Relaxed structures: Ti3InO6

In Ti3InO6, every Ti atom was replaced by V, Mn or Co. Each began in the structure of Ti3InO6, and the atoms and the lattice relaxed within its symmetry.

V3InO6 (R3), spin-polarized, relaxed in PBEsol (VASP):
{"group": "R3", "cell": {"a": 5.128, "c": 13.846}, "sites": [["In", "3a", 0, 0, 0.8648], ["O", "9b", 0.0072, 0.653, 0.41], ["O", "9b", 0.0232, 0.394, 0.9164], ["V", "3a", 0, 0, 0.1482], ["V", "3a", 0, 0, 0.3506], ["V", "3a", 0, 0, 0.6575]]}

Co3InO6 (R3), held on the lattice of Ti3InO6, spin-polarized, relaxed in PBEsol (VASP):
{"group": "R3", "cell": {"a": 5.203, "c": 14.046}, "sites": [["Co", "3a", 0, 0, 0.124], ["Co", "3a", 0, 0, 0.3408], ["Co", "3a", 0, 0, 0.6622], ["In", "3a", 0, 0, 0.8709], ["O", "9b", 0.019, 0.3974, 0.9266], ["O", "9b", 0.0238, 0.6684, 0.4075]]}
